Relaxed structures: Ga4Te2SeS

Sheets with different numbers of (100) layers were taken from layered Ga4Te2SeS, stacked as in the bulk. Indices refer to the conventional cell of the ordered crystal (Cm). Each sheet stands free in vacuum, and its atoms and in-plane lattice relaxed.

A sheet of Ga4Te2SeS (Cm), 1 layer, relaxed in PBE+D3(BJ) (GPAW):
8
Lattice="3.8956 0 0 0 6.693 0 0 0 18.2012" pbc="T T F"
Te 0 4.387 6.51
Se 1.948 1.053 6.784
Ga 1.948 3.264 7.904
Ga 0 6.649 7.908
Ga 1.948 3.338 10.357
Ga 0 6.549 10.357
S 0 4.388 11.339
Te 1.948 1.034 11.725

A sheet of Ga4Te2SeS (Cm), 2 layers, relaxed in PBE+D3(BJ) (GPAW):
16
Lattice="3.8995 0 0 0 6.6893 0 0 0 26.3126" pbc="T T F"
Te 0 4.379 6.483
Se 1.95 1.045 6.767
Ga 1.95 3.26 7.877
Ga 0 6.637 7.888
Ga 1.95 3.336 10.329
Ga 0 6.539 10.336
S 0 4.376 11.316
Te 1.95 1.033 11.693
Te 1.95 5.071 14.633
Se 0 1.754 14.937
Ga 1.95 0.641 16.041
Ga 0 3.972 16.042
Ga 1.95 0.543 18.489
Ga 0 4.037 18.496
S 1.95 5.078 19.482
Te 0 1.725 19.851

A sheet of Ga4Te2SeS (Cm), 3 layers, relaxed in PBE+D3(BJ) (GPAW):
24
Lattice="3.9022 0 0 0 6.6884 0 0 0 34.424" pbc="T T F"
Te 0 4.383 6.488
Se 1.951 1.049 6.772
Ga 1.951 3.264 7.881
Ga 0 6.641 7.893
Ga 1.951 3.34 10.333
Ga 0 6.543 10.341
S 0 4.379 11.319
Te 1.951 1.037 11.696
Te 1.951 5.061 14.608
Se 0 1.742 14.923
Ga 1.951 0.627 16.023
Ga 0 3.965 16.016
Ga 1.951 0.531 18.469
Ga 0 4.03 18.467
S 1.951 5.062 19.457
Te 0 1.72 19.817
Te 0 5.76 22.742
Se 1.951 2.444 23.044
Ga 0 1.332 24.148
Ga 1.951 4.661 24.149
Ga 0 1.234 26.595
Ga 1.951 4.726 26.602
S 0 5.767 27.587
Te 1.951 2.415 27.956
